Trigonal Zr3STe5 from first principles

The starting structure is that of ZrTe2 (P-3m1), with 1/6 of the Te replaced by S in one ordered arrangement.

The DFT code relaxed the cell in PBE+D3(BJ), with the DFT code's soft PAW datasets, plane waves to 420 eV, Gaussian smearing of 0.1 eV. A copy was also relaxed with r2SCAN+D3(BJ).

Computing times, on virtual CPUs of a shared Intel Xeon (Granite Rapids) server
Method | k-points | One run
PBE+D3(BJ) | 10×10×2 | 2.8 min on 1 CPU
r2SCAN+D3(BJ) | 10×10×2 | 2.1 min on 1 CPU
One run is the wall time to compute the 9-atom cell from scratch, at fixed geometry with those k-points, plus any analysis of its bands, orbitals and charges, which differs between methods.

The density of states is a broadened average over interpolated bands, and can be 20% or more from the value at the Fermi level itself. The formation energy's elemental references include the S8 molecule.

Trigonal, P3m1 (No. 156), with a = 3.834 Å, c = 19.317 Å
S 1a (0, 0, 0.0811)
Zr 1b (1/3, 2/3, 0.0145), 1b (1/3, 2/3, 0.6689), 1b (1/3, 2/3, 0.3272)
Te 1a (0, 0, 0.7643), 1c (2/3, 1/3, 0.9163), 1a (0, 0, 0.4227), 1c (2/3, 1/3, 0.5733), 1c (2/3, 1/3, 0.2317)

Formation energy (eV/atom): PBE+D3(BJ) gives −1.012, r2SCAN+D3(BJ) gives −1.189
Volume per atom (Å³): PBE+D3(BJ) gives 27.33, r2SCAN+D3(BJ) gives 29.44
Density of states at E_F (states/eV per atom): PBE+D3(BJ) gives 0.31, r2SCAN+D3(BJ) gives 0.17

It has no band gap in PBE+D3(BJ), and the states at the Fermi level are mainly Zr d and Te p.